Relaxed structures: Sc4PdZnGa2

The outermost plane of Ga on both faces of a (11-20) film of Sc4PdZnGa2 was replaced by Al, In or Sn. The film has 32 atoms in its cell. They relaxed, at the in-plane lattice that an earlier step gave it.

A (11-20) film of Sc4PdZnGa2, about 9 Å thick ({110} on the underlying cubic axes), relaxed in PBEsol:
32
Lattice="8.0763 0 0 -2.7 7.6242 0 0 0 20.0047" pbc="T T F"
Sc 6.738 1.007 6.368
Sc 4.048 2.897 6.426
Sc 1.328 4.727 6.426
Sc -1.362 6.617 6.368
Ga 1.394 1.871 6.527
Ga 3.983 5.754 6.527
Zn 4.038 0 6.647
Pd -1.35 3.812 6.857
Pd 0 0 8.424
Ga 5.34 1.888 8.686
Ga 0.036 5.736 8.686
Zn 2.688 3.812 8.753
Sc 2.626 0.938 8.936
Sc -0.026 2.826 8.902
Sc 5.402 4.798 8.902
Sc 2.751 6.686 8.936
Sc 6.752 0.986 11.103
Sc 4.101 2.874 11.068
Sc 1.276 4.75 11.068
Sc -1.376 6.638 11.103
Zn 4.038 0 11.252
Ga 1.386 1.924 11.319
Ga 3.99 5.7 11.319
Pd -1.35 3.812 11.58
Pd 0 0 13.148
Zn 2.688 3.812 13.358
Ga 5.333 1.941 13.478
Ga 0.044 5.683 13.478
Sc 2.678 0.915 13.578
Sc -0.012 2.805 13.637
Sc 5.388 4.819 13.637
Sc 2.698 6.709 13.578

A (11-20) film of Sc4PdZnGa2, about 9 Å thick ({110} on the underlying cubic axes), relaxed in r2SCAN:
32
Lattice="8.0763 0 0 -2.7 7.6242 0 0 0 20.0047" pbc="T T F"
Sc 6.741 0.998 6.303
Sc -1.365 6.626 6.303
Sc 4.051 2.893 6.353
Sc 1.325 4.732 6.353
Ga 1.399 1.876 6.483
Ga 3.977 5.748 6.483
Zn 4.038 0 6.609
Pd -1.35 3.812 6.806
Pd 0 0 8.396
Ga 5.334 1.889 8.651
Zn 2.688 3.812 8.709
Ga 0.043 5.735 8.651
Sc 2.615 0.936 8.935
Sc -0.033 2.821 8.886
Sc 5.409 4.803 8.886
Sc 2.761 6.689 8.935
Sc 6.759 0.991 11.119
Sc 4.111 2.877 11.07
Sc 1.265 4.748 11.07
Sc -1.383 6.633 11.119
Zn 4.038 0 11.295
Ga 1.393 1.923 11.353
Ga 3.984 5.701 11.353
Pd -1.35 3.812 11.609
Pd 0 0 13.199
Zn 2.688 3.812 13.396
Ga 5.327 1.936 13.522
Ga 0.049 5.688 13.522
Sc 2.675 0.92 13.652
Sc -0.015 2.814 13.701
Sc 5.391 4.81 13.701
Sc 2.701 6.705 13.652

A (11-20) film of Sc4PdZnGa2, about 9 Å thick ({110} on the underlying cubic axes), with Al for the outermost Ga, relaxed in PBEsol:
32
Lattice="8.0763 0 0 -2.7 7.6242 0 0 0 20.2693" pbc="T T F"
Sc 6.714 1.039 6.457
Sc 4.089 2.886 6.505
Sc 1.288 4.739 6.505
Sc -1.338 6.585 6.457
Al 1.4 1.87 6.657
Al 3.977 5.755 6.657
Zn 4.038 0 6.815
Pd -1.35 3.812 6.972
Pd 0 0 8.454
Ga 5.335 1.89 8.795
Zn 2.688 3.812 8.77
Ga 0.041 5.734 8.795
Sc -0.031 2.818 9.041
Sc 5.408 4.806 9.041
Sc 2.623 0.927 9.108
Sc 2.753 6.697 9.108
Sc 6.758 0.994 11.229
Sc 4.103 2.885 11.161
Sc 1.273 4.739 11.161
Sc -1.381 6.63 11.229
Zn 4.038 0 11.5
Ga 1.391 1.922 11.474
Ga 3.985 5.702 11.474
Pd -1.35 3.812 11.816
Pd 0 0 13.298
Zn 2.688 3.812 13.455
Al 5.327 1.942 13.612
Al 0.05 5.682 13.612
Sc 2.638 0.927 13.765
Sc 0.012 2.773 13.812
Sc 5.364 4.851 13.812
Sc 2.739 6.698 13.765

A (11-20) film of Sc4PdZnGa2, about 9 Å thick ({110} on the underlying cubic axes), with Al for the outermost Ga, relaxed in r2SCAN:
32
Lattice="8.0763 0 0 -2.7 7.6242 0 0 0 20.2693" pbc="T T F"
Sc 6.725 1.034 6.393
Sc 4.105 2.884 6.402
Sc 1.272 4.74 6.402
Sc -1.349 6.59 6.393
Al 1.416 1.878 6.635
Al 3.96 5.746 6.635
Zn 4.038 0 6.778
Pd -1.35 3.812 6.918
Pd 0 0 8.432
Ga 5.325 1.894 8.746
Zn 2.688 3.812 8.687
Ga 0.051 5.73 8.746
Sc -0.035 2.813 9.027
Sc 5.412 4.811 9.027
Sc 2.618 0.923 9.114
Sc 2.759 6.701 9.114
Sc 6.762 0.999 11.242
Sc 4.109 2.889 11.155
Sc 1.268 4.735 11.155
Sc -1.385 6.625 11.242
Ga 1.401 1.918 11.524
Ga 3.975 5.706 11.524
Zn 4.038 0 11.582
Pd -1.35 3.812 11.838
Pd 0 0 13.351
Zn 2.688 3.812 13.492
Al 5.31 1.934 13.634
Al 0.066 5.69 13.634
Sc 2.622 0.928 13.868
Sc 0.001 2.778 13.876
Sc 5.375 4.846 13.876
Sc 2.755 6.696 13.868

A (11-20) film of Sc4PdZnGa2, about 9 Å thick ({110} on the underlying cubic axes), with In for the outermost Ga, relaxed in PBEsol:
32
Lattice="8.0763 0 0 -2.7 7.6242 0 0 0 20.2693" pbc="T T F"
Sc 6.705 1.059 6.479
In 1.43 1.858 6.485
Sc 4.139 2.873 6.514
Sc 1.237 4.751 6.514
In 3.946 5.766 6.485
Sc -1.329 6.566 6.479
Zn 4.038 0 6.775
Pd -1.35 3.812 6.981
Pd 0 0 8.53
Ga 5.348 1.902 8.825
Zn 2.688 3.812 8.797
Ga 0.029 5.722 8.825
Sc -0.027 2.823 9.048
Sc 5.404 4.801 9.048
Sc 2.645 0.921 9.096
Sc 2.732 6.703 9.096
Sc 6.754 0.989 11.221
Sc 4.082 2.891 11.173
Sc 1.295 4.733 11.173
Sc -1.377 6.635 11.221
Ga 1.379 1.91 11.445
Ga 3.998 5.714 11.445
Zn 4.038 0 11.472
Pd -1.35 3.812 11.739
Pd 0 0 13.289
Zn 2.688 3.812 13.494
Sc 2.587 0.939 13.755
In 5.296 1.954 13.784
Sc 0.021 2.754 13.791
Sc 5.355 4.871 13.791
In 0.08 5.671 13.784
Sc 2.789 6.685 13.755

A (11-20) film of Sc4PdZnGa2, about 9 Å thick ({110} on the underlying cubic axes), with In for the outermost Ga, relaxed in r2SCAN:
32
Lattice="8.0763 0 0 -2.7 7.6242 0 0 0 20.2693" pbc="T T F"
Sc 6.712 1.054 6.41
In 1.44 1.863 6.443
Sc 4.149 2.872 6.424
Sc 1.227 4.753 6.424
In 3.937 5.762 6.443
Sc -1.336 6.57 6.41
Zn 4.038 0 6.731
Pd -1.35 3.812 6.929
Pd 0 0 8.5
Zn 2.688 3.812 8.74
Ga 5.339 1.906 8.781
Ga 0.037 5.719 8.781
Sc -0.033 2.817 9.035
Sc 5.409 4.807 9.035
Sc 2.635 0.917 9.099
Sc 2.742 6.707 9.099
Sc 6.759 0.995 11.234
Sc 4.092 2.895 11.171
Sc 1.285 4.729 11.171
Sc -1.383 6.629 11.234
Zn 4.038 0 11.529
Ga 1.387 1.906 11.488
Ga 3.989 5.718 11.488
Pd -1.35 3.812 11.769
Pd 0 0 13.34
Zn 2.688 3.812 13.538
Sc 2.577 0.941 13.845
In 5.287 1.949 13.827
In 0.09 5.675 13.827
Sc 2.799 6.684 13.845
Sc 0.014 2.758 13.859
Sc 5.362 4.866 13.859

A (11-20) film of Sc4PdZnGa2, about 9 Å thick ({110} on the underlying cubic axes), with Sn for the outermost Ga, relaxed in PBEsol:
32
Lattice="8.0763 0 0 -2.7 7.6242 0 0 0 20.2693" pbc="T T F"
Sn 1.367 1.904 6.152
Sn 4.01 5.72 6.152
Zn 4.038 0 6.607
Sc 4.057 2.859 6.608
Sc 1.32 4.765 6.608
Sc 6.738 0.958 6.664
Sc -1.362 6.666 6.664
Pd -1.35 3.812 6.926
Sc 0.032 2.787 8.924
Sc 5.344 4.837 8.924
Sc 2.663 0.924 8.96
Ga 5.375 1.966 8.975
Zn 2.688 3.812 8.995
Ga 0.002 5.658 8.975
Sc 2.713 6.701 8.96
Pd 0 0 9.28
Pd -1.35 3.812 10.989
Zn 4.038 0 11.274
Sc 6.694 1.025 11.345
Ga 1.352 1.846 11.294
Sc 4.063 2.889 11.31
Sc 1.313 4.736 11.31
Ga 4.025 5.778 11.294
Sc -1.318 6.599 11.345
Pd 0 0 13.343
Sc -0.012 2.854 13.605
Sc 5.388 4.77 13.605
Sc 2.67 0.953 13.661
Zn 2.688 3.812 13.662
Sc 2.707 6.671 13.661
Sn 5.36 1.908 14.117
Sn 0.017 5.716 14.117

A (11-20) film of Sc4PdZnGa2, about 9 Å thick ({110} on the underlying cubic axes), with Sn for the outermost Ga, relaxed in r2SCAN:
32
Lattice="8.0763 0 0 -2.7 7.6242 0 0 0 20.2693" pbc="T T F"
Sn 1.357 1.902 6.05
Sn 4.019 5.722 6.05
Zn 4.038 0 6.455
Sc 6.724 0.961 6.608
Sc 4.047 2.853 6.573
Sc 1.329 4.772 6.573
Sc -1.347 6.663 6.608
Pd -1.35 3.812 6.86
Sc 2.654 0.918 8.91
Sc 0.029 2.779 8.887
Sc 5.347 4.846 8.887
Sc 2.723 6.706 8.91
Ga 5.366 1.966 8.992
Zn 2.688 3.812 9.018
Ga 0.01 5.658 8.992
Pd 0 0 9.305
Pd -1.35 3.812 10.964
Zn 4.038 0 11.251
Ga 1.36 1.846 11.278
Ga 4.016 5.778 11.278
Sc 6.697 1.034 11.382
Sc 4.073 2.894 11.359
Sc 1.304 4.73 11.359
Sc -1.321 6.591 11.382
Pd 0 0 13.409
Sc 2.679 0.96 13.696
Sc 0.003 2.851 13.661
Sc 5.374 4.773 13.661
Sc 2.697 6.665 13.696
Zn 2.688 3.812 13.814
Sn 5.369 1.91 14.219
Sn 0.007 5.714 14.219
